Relaxed structures: MgAg2SnSe4

In MgAg2SnSe4, every Ag atom was replaced by Na, Cu or Au. Each began in the structure of MgAg2SnSe4, and the atoms and the lattice relaxed within its symmetry.

MgNa2SnSe4 (C2/m), held on the lattice of MgAg2SnSe4, relaxed in PBE (VASP):
{"group": "C2/m", "cell": {"a": 13.25, "b": 3.958, "c": 6.92, "beta": 97.27}, "sites": [["Mg", "2a", 0, 0, 0], ["Na", "4i", 0.2455, 0, 0.7577], ["Se", "4i", 0.1092, 0.5, 0.8582], ["Se", "4i", 0.1166, 0, 0.3671], ["Sn", "2d", 0, 0.5, 0.5]]}
